Relaxed structures: Se

In pure Se, a fraction x of the Se atoms was replaced by S. Every composition used one cell of 9 atoms, and the atoms and the lattice relaxed.

Se2S (C2), relaxed in PBE+D3(BJ) (GPAW):
{"group": "C2", "cell": {"a": 6.857, "b": 4.192, "c": 4.911, "beta": 91.11}, "sites": [["S", "2b", 0, 0.2205, 0.5], ["Se", "4c", 0.1246, 0.8897, 0.8267]]}
